Relaxed structures: In3Ga5Sb8

In In3Ga5Sb8, one Ga atom in 10 (site 4 of 5) was replaced by Al, Sn or Au. All runs used one cell of 32 atoms, in which the atoms and the lattice relaxed.

Al substituting for Ga (site 4 of 5) in In3Ga5Sb8 (Pm), 1 in 10, relaxed in PBE:
32
Lattice="0 9.0082 0 7.8346 -4.5041 0.0037 -5.2301 0 -14.7157" pbc="T T T"
In -5.21 0 -14.712
In -5.21 4.504 -14.712
Sb -1.234 2.252 -11.987
Sb -1.234 6.756 -11.986
Sb 2.501 0 -11.881
Sb 2.501 4.504 -11.881
Ga -0.035 0.001 -11.004
In -3.9 2.252 -10.982
Ga -0.035 4.503 -11.004
In -3.9 6.756 -10.983
Sb -0.019 0 -8.257
Sb -0.019 4.504 -8.257
Sb 3.912 -2.252 -8.151
Sb 3.914 2.252 -8.154
Ga -2.617 0 -7.364
Ga 1.299 2.252 -7.358
Ga -2.617 4.504 -7.364
Al 1.299 6.756 -7.357
Sb 5.135 0 -4.691
Sb 5.135 4.504 -4.691
Sb 1.395 2.252 -4.631
Sb 1.398 6.756 -4.631
Ga 2.633 0.001 -3.709
In -1.304 2.252 -3.734
Ga 2.633 4.503 -3.709
In -1.303 6.756 -3.734
Sb 2.709 0.001 -0.967
Sb 2.709 4.503 -0.967
Sb 6.431 -2.252 -0.912
Sb 6.431 2.252 -0.912
Ga 3.919 -2.252 -0.002
Ga 3.919 2.252 -0.002

Sn substituting for Ga (site 4 of 5) in In3Ga5Sb8 (Pm), 1 in 10, relaxed in PBE:
32
Lattice="0 9.1146 0 7.8751 -4.5573 0.0132 -5.275 0 -14.7669" pbc="T T T"
Sb -1.256 2.279 -12.048
Sb -1.258 6.836 -12.032
Sb 2.501 0.007 -11.92
Sb 2.501 4.551 -11.92
Ga -0.063 0.004 -11.101
In -3.946 2.279 -11.083
Ga -0.063 4.553 -11.101
In -3.941 6.836 -11.051
Sb -0.081 0.117 -8.336
Sb -0.081 4.441 -8.336
Sb 4.051 -2.279 -8.221
Sb 3.929 2.279 -8.196
Ga 5.221 0.032 -7.351
Ga 5.221 4.526 -7.351
Sn 1.283 6.836 -7.379
Ga 1.33 2.279 -7.34
Sb 5.166 -0.006 -4.679
Sb 5.166 4.564 -4.679
Sb 1.396 2.279 -4.614
Sb 1.413 6.836 -4.485
Ga 2.657 0.035 -3.685
In -1.32 2.279 -3.731
In 6.525 2.279 -3.712
Ga 2.657 4.522 -3.685
Sb 6.471 -2.279 -0.891
Sb 2.73 0.003 -0.945
Sb 6.468 2.279 -0.885
Sb 2.73 4.554 -0.945
Ga 3.934 -2.279 -0.01
In 0.016 0.001 -0.011
Ga 3.931 2.279 -0.011
In 0.016 4.556 -0.011

Au substituting for Ga (site 4 of 5) in In3Ga5Sb8 (Pm), 1 in 10, relaxed in PBE:
32
Lattice="0 8.9535 0 7.8178 -4.4768 0.0302 -5.2685 0 -14.8335" pbc="T T T"
Ga -1.355 -2.238 -14.812
In -5.24 0.005 -14.811
Ga -1.353 2.238 -14.813
In -5.24 4.471 -14.811
Sb -1.297 2.238 -12.1
Sb -1.283 6.715 -12.078
Sb 2.43 -0.007 -11.95
Sb 2.43 4.484 -11.95
Ga -0.111 0.017 -11.07
Ga -0.111 4.46 -11.07
In 3.88 -2.238 -10.997
In 3.874 2.238 -11.038
Sb -0.049 -0.03 -8.352
Sb -0.049 4.507 -8.352
Sb 3.849 -2.238 -8.177
Sb 3.864 2.238 -8.204
Ga -2.635 -0.001 -7.421
Ga 1.246 2.238 -7.409
Ga -2.635 4.478 -7.421
Au 1.227 6.715 -7.396
Sb 5.124 0.02 -4.716
Sb 1.405 2.238 -4.673
Sb 5.124 4.456 -4.716
Sb 1.451 6.715 -4.702
In -1.296 2.238 -3.78
In -1.237 6.715 -3.755
Ga 2.624 -0.013 -3.692
Ga 2.624 4.49 -3.692
Sb 2.711 0.008 -0.955
Sb 2.711 4.468 -0.955
Sb 6.415 -2.238 -0.919
Sb 6.422 2.238 -0.899
